Relaxed structures: SnSi3O8

In SnSi3O8, a fraction x of the Si atoms was replaced by Hf. Every composition used one cell of 12 atoms with 3 of these sites, and the atoms and the lattice relaxed.

SnHf3O8 (Immm), relaxed in PBE:
{"group": "Immm", "cell": {"a": 6.479, "b": 6.87, "c": 6.907}, "sites": [["Hf", "2b", 0, 0.5, 0.5], ["Hf", "4f", 0.2483, 0, 0.5], ["O", "4g", 0, 0.3053, 0], ["O", "4h", 0, 0.1947, 0.5], ["O", "8m", 0.2491, 0, 0.195], ["Sn", "2a", 0, 0, 0]]}
